Ba3Hf2Se7 (I4/mmm)

The starting structure is a calculated one from the Alexandria database (agm005623357).

Method
The geometry is from HSE06 (VASP, 520 eV cutoff) under symmetry constraints. Values from r2SCAN (VASP) and the machine-learned potential PET-OMat-S follow a separate relaxation.

Computing times, on virtual CPUs of a shared Intel Xeon server
Method | k-points | One run
HSE06 (VASP) | 3×3×3 | 13 min on 16 CPUs
r2SCAN (VASP) | 6×6×6 | 3.8 min on 6 CPUs
MS2 (VASP) | 6×6×6 | 29 min on 2 CPUs
TASK (VASP) | 6×6×6 | 9.8 min on 2 CPUs
PET-OMat-S | n/a | under 1 s on 1 CPU
One run is the wall time to compute the 12-atom cell from scratch, at fixed geometry with those k-points, plus any analysis of its bands, orbitals and charges, which differs between methods. Semilocal runs correct the energies, forces and stresses of HSE06 (VASP) for a coarse k-mesh, and a single run's time leaves them out.

A machine-learned potential finds that this structure, once disturbed, distorts and gains at least 12 meV per atom. The HSE06 k-mesh is coarse, which can put its gap about 0.05 eV off.

Structure
{"space_group": "I4/mmm (No. 139)", "abc_angstrom": [5.181, 5.181, 26.588], "angles": [90, 90, 90], "sites": [["Se", "2b", 0, 0, 0.5], ["Se", "4e", 0, 0, 0.3013], ["Se", "8g", 0, 0.5, 0.0959], ["Ba", "2a", 0, 0, 0], ["Ba", "4e", 0, 0, 0.1803], ["Hf", "4e", 0, 0, 0.3991]]}

Hf has 6 Se at 2.59 to 2.68 Å.

Properties
Band gap (eV): HSE06 gives 0.97, r2SCAN gives 0.67
Formation energy (eV/atom): HSE06 gives −1.906, r2SCAN gives −1.976, PET-OMat-S gives −1.672
Volume per atom (Å³): HSE06 gives 29.74, r2SCAN gives 29.93, PET-OMat-S gives 30.48
Bulk modulus (GPa): PET-OMat-S gives 51
Harmonic-mean electron mass (m_e): r2SCAN gives 0.238
Harmonic-mean hole mass (m_e): r2SCAN gives 0.68

In HSE06 the gap is indirect; the conduction edge is mainly Hf d. PBEsol in the program VASP disagrees on the band gap, giving 0.19 eV. Local-orbital LDA in the program SIESTA disagrees on the band gap, giving 0.22 eV.

Stability
At 0 K, PET-OMat-S finds it unstable, with imaginary vibration in a supercell of 48 atoms (down to 46i cm⁻¹).